Relaxed structures: GeSiCSn

In GeSiCSn, every Ge atom was replaced by Hf or Pb. Each began in the structure of GeSiCSn, and the atoms and the lattice relaxed within its symmetry.

GeSiCSn (P3m1), unstable to distortion according to a learned potential, relaxed in rVV10:
{"group": "P3m1", "cell": {"a": 3.33, "c": 23.614}, "sites": [["C", "1b", "1/3", "2/3", 0.6516], ["C", "1c", "2/3", "1/3", 0.2581], ["C", "1c", "2/3", "1/3", 0.517], ["Ge", "1a", 0, 0, 0.3922], ["Ge", "1a", 0, 0, 0.8738], ["Ge", "1b", "1/3", "2/3", 0.1239], ["Si", "1a", 0, 0, 0.4961], ["Si", "1b", "1/3", "2/3", 0.2307], ["Si", "1c", "2/3", "1/3", 0.3377], ["Sn", "1a", 0, 0, 0.0002], ["Sn", "1b", "1/3", "2/3", 0.7483], ["Sn", "1c", "2/3", "1/3", 0.6165]]}

HfSiCSn (P3m1), unstable to distortion according to a learned potential, relaxed in rVV10:
{"group": "P3m1", "cell": {"a": 3.25, "c": 24.075}, "sites": [["C", "1b", "1/3", "2/3", 0.6767], ["C", "1c", "2/3", "1/3", 0.2364], ["C", "1c", "2/3", "1/3", 0.5444], ["Hf", "1a", 0, 0, 0.4006], ["Hf", "1a", 0, 0, 0.865], ["Hf", "1b", "1/3", "2/3", 0.0921], ["Si", "1a", 0, 0, 0.5189], ["Si", "1b", "1/3", "2/3", 0.2084], ["Si", "1c", "2/3", "1/3", 0.3139], ["Sn", "1a", 0, 0, 0.9863], ["Sn", "1b", "1/3", "2/3", 0.7659], ["Sn", "1c", "2/3", "1/3", 0.6376]]}

PbSiCSn (P3m1), unstable to distortion according to a learned potential, relaxed in rVV10:
{"group": "P3m1", "cell": {"a": 3.308, "c": 27.414}, "sites": [["C", "1b", "1/3", "2/3", 0.6653], ["C", "1c", "2/3", "1/3", 0.2295], ["C", "1c", "2/3", "1/3", 0.5494], ["Pb", "1a", 0, 0, 0.4249], ["Pb", "1a", 0, 0, 0.8709], ["Pb", "1b", "1/3", "2/3", 0.1026], ["Si", "1a", 0, 0, 0.5286], ["Si", "1b", "1/3", "2/3", 0.2087], ["Si", "1c", "2/3", "1/3", 0.2996], ["Sn", "1a", 0, 0, 0.9885], ["Sn", "1b", "1/3", "2/3", 0.746], ["Sn", "1c", "2/3", "1/3", 0.6322]]}

HfSiCSn (P3m1), held on the lattice of GeSiCSn, relaxed in rVV10:
{"group": "P3m1", "cell": {"a": 3.33, "c": 23.609}, "sites": [["C", "1b", "1/3", "2/3", 0.6758], ["C", "1c", "2/3", "1/3", 0.2358], ["C", "1c", "2/3", "1/3", 0.5441], ["Hf", "1a", 0, 0, 0.4006], ["Hf", "1a", 0, 0, 0.8651], ["Hf", "1b", "1/3", "2/3", 0.0917], ["Si", "1a", 0, 0, 0.5189], ["Si", "1b", "1/3", "2/3", 0.2081], ["Si", "1c", "2/3", "1/3", 0.3144], ["Sn", "1a", 0, 0, 0.9868], ["Sn", "1b", "1/3", "2/3", 0.7667], ["Sn", "1c", "2/3", "1/3", 0.6383]]}
